Crystal record: BaAgSi6 (P4/mmm)

This crystal was derived from BaAgGa6 (P4/mmm) by replacing Ga by Si.

The geometry is from PBEsol (VASP, 520 eV cutoff) under symmetry constraints. Values from the machine-learned potential PET-OMat-S, r2SCAN (VASP) and SOGGA11 (VASP) follow a separate relaxation.

Computing times, on virtual CPUs of a shared Intel Xeon server
Method | k-points | One run
PBEsol (VASP) | 9×9×5 | 2 min on 1 CPU
SOGGA11 (VASP) | 9×9×5 | 2 min on 1 CPU
r2SCAN (VASP) | 9×9×5 | 3.7 min on 2 CPUs
PET-OMat-S | n/a | under 1 s on 1 CPU
One run is the wall time to compute the 8-atom cell from scratch, at fixed geometry with those k-points, plus any analysis of its bands, orbitals and charges, which differs between methods.

PBEsol: This metal's shear constants change too much with the k-mesh or smearing to give. SOGGA11 is a GGA of the Minnesota family, which keeps the gradient expansion to second order and was otherwise fitted to molecules. The density of states is a broadened average over interpolated bands, and can be 20% or more from the value at the Fermi level itself.

The crystal is tetragonal (P4/mmm). Its primitive cell in POSCAR format:
BaAgSi6
1.0
4.7122 0 0
0 4.7122 0
0 0 6.8707
Si Ag Ba
6 1 1
Direct
0.5 0.5 0.1895
0.5 0.5 0.8105
0 0.5 0.3261
0 0.5 0.6739
0.5 0 0.3261
0.5 0 0.6739
0 0 0.5
0 0 0

Property | PBEsol | PET-OMat-S | r2SCAN | SOGGA11
Formation energy (eV/atom) | 0.010 | 0.095 | n/a | 0.057
Volume per atom (Å³) | 19.07 | 19.87 | 19.68 | 20.41
Bulk modulus (GPa) | 77 | 67 | 72 | n/a
Density of states at E_F (states/eV per atom) | 0.34 | n/a | 0.29 | 0.33
Highest phonon at Γ (cm⁻¹) | 403 | 392 | n/a | n/a

It has no band gap in PBEsol.

At 0 K, PBEsol finds no imaginary vibration at the zone centre.